Relaxed structures: LaYFe2CGe2

One point defect at a time was put into LaYFe2CGe2: C vacancy; Ge vacancy (site 1 of 2); H interstitial. The perfect cell has 28 atoms. Its lattice was held, and the atoms relaxed.

A neutral C vacancy in LaYFe2CGe2 (Cm), 28-atom cell, spin-polarized, relaxed in r2SCAN (doubtful):
27
Lattice="-4.3926 4.0307 5.4653 4.3926 4.0307 -5.4653 -6.4896 -4.0307 -5.5221" pbc="T T T"
Y -3.418 0 -7.843
Ge -4.066 -2.031 -5.459
Ge -4.066 2.031 -5.459
La -1.044 1.957 -5.524
Ge 1.279 4.031 -5.343
Fe -3.436 0 -4.338
Fe -3.112 4.031 -4.27
C -7.145 -2.02 -3.81
C -1.714 0 -3.775
C -7.145 2.02 -3.81
Fe -5.382 -2.016 -3.404
Fe -5.382 2.016 -3.404
Fe -0.443 4.031 -3.382
Ge 0.635 2.046 -2.39
Ge -4.654 4.031 -2.367
Ge 0.635 6.015 -2.39
Y -7.809 0 -2.338
Ge -4.767 0 -2.331
Y -2.375 1.914 -2.215
Y -2.375 6.148 -2.215
La -5.437 2.073 -0.059
La -0.018 0 -0.003
Ge -3.029 4.031 0.003
La 0.007 4.031 -0.028
Fe -2.355 2.042 1.127
Fe -2.355 6.019 1.127
Fe -4.352 4.031 2.085

A neutral C vacancy in LaYFe2CGe2 (Cm), 28-atom cell, spin-polarized, relaxed in PBEsol:
27
Lattice="-4.3756 4.0125 5.3839 4.3756 4.0125 -5.3839 -6.4007 -4.0125 -5.3887" pbc="T T T"
Y -3.348 0 -7.645
La -6.394 0 -5.396
La -1.012 2.015 -5.37
La -6.385 4.012 -5.382
Ge -4.009 -1.997 -5.265
Ge -4.009 1.997 -5.265
Ge 1.37 4.012 -5.29
Fe -3.357 4.012 -4.297
Fe -3.378 0 -4.232
C -7.076 -2.01 -3.72
C -1.687 0 -3.718
C -7.076 2.01 -3.72
Fe -5.356 -2.004 -3.303
Fe -5.356 2.004 -3.303
Fe 0.047 4.012 -3.338
Y -7.747 0 -2.256
Ge -4.716 0 -2.313
Ge 0.654 2.014 -2.344
Ge -4.643 4.012 -2.329
Ge 0.654 6.011 -2.344
Y -2.352 1.979 -2.241
Y -2.352 6.046 -2.241
La -5.387 1.998 0.014
Ge -3.01 4.012 0.1
Fe -2.359 2.009 1.134
Fe -2.359 6.016 1.134
Fe -4.34 4.012 2.069

A neutral Ge vacancy (site 1 of 2) in LaYFe2CGe2 (Cm), 28-atom cell, spin-polarized, relaxed in r2SCAN (doubtful):
27
Lattice="-4.3926 4.0307 5.4653 4.3926 4.0307 -5.4653 -6.4896 -4.0307 -5.5221" pbc="T T T"
Y -3.421 0 -7.81
Ge -4.07 -2.026 -5.521
Ge -4.07 2.026 -5.521
La -1.049 2.006 -5.515
Ge 1.314 4.031 -5.424
Fe -3.433 0 -4.373
Fe -3.619 4.031 -4.185
C -7.138 -2.067 -3.776
C -1.713 0 -3.804
C -7.138 2.067 -3.776
C -1.822 4.031 -3.711
Fe -5.347 -2.083 -3.412
Fe -5.347 2.083 -3.412
Fe -0.039 4.031 -3.364
Y -7.786 0 -2.376
Ge -4.735 0 -2.323
Y -2.354 2.021 -2.282
Ge 0.686 2.013 -2.328
Y -2.354 6.04 -2.282
Ge 0.686 6.048 -2.327
La -0.038 0 -0.026
La -5.441 2.024 -0.05
Ge -3.015 4.031 0.031
La 0.006 4.031 -0.014
Fe -2.353 2.021 1.144
Fe -2.353 6.041 1.144
Fe -4.342 4.031 2.063

A neutral Ge vacancy (site 1 of 2) in LaYFe2CGe2 (Cm), 28-atom cell, spin-polarized, relaxed in PBEsol:
27
Lattice="-4.3756 4.0125 5.3839 4.3756 4.0125 -5.3839 -6.4007 -4.0125 -5.3887" pbc="T T T"
Y -3.373 0 -7.619
La -6.367 0 -5.353
La -0.998 1.99 -5.432
Ge -4 -2.024 -5.297
Ge -4 2.024 -5.297
Ge 1.365 4.012 -5.289
Fe -3.345 0 -4.28
Fe -3.503 4.012 -4.094
C -1.659 0 -3.75
C -7.062 -2.056 -3.692
C -7.062 2.056 -3.692
C -1.756 4.012 -3.69
Fe -0.01 4.012 -3.352
Fe -5.329 -2.062 -3.326
Fe -5.329 2.062 -3.326
Ge -4.716 0 -2.366
Y -7.733 0 -2.275
Y -2.33 2.002 -2.252
Ge 0.665 2.014 -2.324
Y -2.33 6.023 -2.252
Ge 0.665 6.011 -2.324
La -0.023 0 -0.022
La -5.373 2.023 -0.048
Ge -2.942 4.012 0.109
Fe -2.352 1.995 1.164
Fe -2.352 6.03 1.164
Fe -4.312 4.012 2.039

A neutral H interstitial in LaYFe2CGe2 (Cm), 28-atom cell, relaxed in r2SCAN:
29
Lattice="-4.3926 4.0307 5.4653 4.3926 4.0307 -5.4653 -6.4896 -4.0307 -5.5221" pbc="T T T"
Y -3.416 0.032 -7.788
La -6.458 0.021 -5.529
La -1.004 2.03 -5.488
Ge -4.048 -2 -5.367
Ge -4.035 2.03 -5.357
Ge 1.364 4.092 -5.351
Fe -3.395 0.011 -4.31
Fe -3.395 4.05 -4.31
C -7.14 -2 -3.822
C -1.702 0.013 -3.793
C -1.702 4.048 -3.793
C -7.114 2.03 -3.709
Fe -5.413 -2 -3.415
Fe -5.396 2.03 -3.392
Fe 0.032 4.048 -3.406
Ge -4.757 0.006 -2.404
Ge 0.677 2.03 -2.395
Ge -4.757 4.055 -2.404
Ge 0.672 6.061 -2.394
Y -7.809 -0.002 -2.323
Y -2.354 2.03 -2.299
Y -2.364 6.061 -2.296
H -1.421 6.061 -0.255
La -10.851 0.009 -0.064
La -5.434 2.03 -0.037
Ge -3.029 3.999 0.114
Fe -2.272 6.061 1.1
Fe -2.343 2.03 1.179
Fe -4.361 4.043 2.059

A neutral H interstitial in LaYFe2CGe2 (Cm), 28-atom cell, relaxed in PBEsol:
29
Lattice="-4.3756 4.0125 5.3839 4.3756 4.0125 -5.3839 -6.4007 -4.0125 -5.3887" pbc="T T T"
Y -3.326 0.033 -7.62
La -6.391 -4 -5.387
La -6.391 0.017 -5.387
La -0.991 2.021 -5.379
Ge -4.013 -1.991 -5.293
Ge -4.005 2.021 -5.281
Ge 1.35 4.064 -5.295
Fe -3.357 0.012 -4.239
Fe -3.357 4.03 -4.239
C -7.052 -1.991 -3.716
C -1.666 0.015 -3.717
C -1.666 4.027 -3.717
C -7.034 2.021 -3.6
Fe -5.326 -1.991 -3.311
Fe -5.313 2.021 -3.293
Fe 0.065 4.029 -3.323
Ge -4.67 0.008 -2.304
Ge 0.711 2.021 -2.318
Ge -4.67 4.034 -2.304
Y -2.319 6.034 -2.251
Ge 0.701 6.034 -2.31
Y -7.702 -0.003 -2.236
Y -2.304 2.021 -2.244
H -1.378 6.034 -0.245
La -5.399 2.021 -0.005
Ge -3.026 3.99 0.089
Fe -2.342 2.021 1.145
Fe -2.284 6.034 1.087
Fe -4.31 4.026 2.061
